Tetragonal FePd5Sb from first principles

The starting structure is a calculated one from the Alexandria database (agm002212385).

Our DFT code relaxed the cell in PBEsol, with our DFT code's soft PAW datasets, plane waves to 420 eV, Gaussian smearing of 0.1 eV. That geometry also served for the hybrid HSE06 (our DFT code). A copy was also relaxed with the machine-learned potential MACE-MPA-0.

Computing times, on virtual CPUs of a shared AMD EPYC server
Method | k-points | One run
PBEsol (our DFT code) | 9×9×2 | 2.2 min on 1 CPU
r2SCAN (VASP) | 9×9×2 | not given
mBEEF (VASP) | 9×9×2 | not given
HSE06 (our DFT code) | 9×9×2 | 3.7 min on 16 CPUs
HSEsol (our DFT code) | 9×9×2 | 2.1 min on 16 CPUs
MACE-MPA-0 | n/a | under 1 s on 1 CPU
PBEsol+DMFT (w2dynamics) | 10×10×6 | not given
One run is the wall time to compute the 14-atom cell from scratch, at fixed geometry with those k-points, plus any analysis of its bands, orbitals and charges, which differs between methods. DMFT's k-points and times are for primitive cells, which can have fewer atoms, and one run covers its bands and all the iterations of its loop.

HSE06 tends to make a metal's bands too wide and its moments too large, so a GGA is often nearer to measurement. The density of states is a broadened average over interpolated bands, and can be 20% or more from the value at the Fermi level itself. Bulk FePd5Sb was computed with one antiparallel order, which can lower its symmetry. At its relaxed geometry under PBEsol, the parallel order ends about 80 meV per magnetic atom higher, and no other order was tried.

{"space_group": "P4/mmm (No. 123)", "abc_angstrom": [3.914, 3.914, 7.318], "angles": [90, 90, 90], "sites": [["Fe", "1a", 0, 0, 0], ["Pd", "1c", 0.5, 0.5, 0], ["Pd", "4i", 0, 0.5, 0.2546], ["Sb", "1d", 0.5, 0.5, 0.5]]}

At 0 K, PBEsol finds no imaginary vibration at the zone centre.

Property | PBEsol | HSE06 | MACE-MPA-0
Formation energy (eV/atom) | −0.233 | n/a | −0.240
Volume per atom (Å³) | 16.01 | n/a | 16.78
Bulk modulus (GPa) | 169 | n/a | 136
Density of states within 0.4 eV of E_F (states/eV per atom) | 0.54 | 0.20 | n/a
Shear modulus (GPa) | 66 | n/a | 53
Debye temperature from elasticity (K) | 331 | n/a | 299

It has no band gap in PBEsol, and the states at the Fermi level are mainly Fe d and Pd d. It has none in HSE06 or HSEsol either. Dynamical mean-field theory (PBEsol+DMFT in w2dynamics; U = 6.6 eV and J = 0.82 eV on Fe d; U = 5.1 eV and J = 0.7 eV on Pd d; a static U of 2 eV on Sb p) describes the paramagnet at 600 K. Such results depend on U and J, and some true Mott insulators stay metals. The paramagnet is a metal whose carriers scatter strongly off the large moments of Fe, so no mass enhancement is given. It has unscreened d moments of up to 3.1 μB.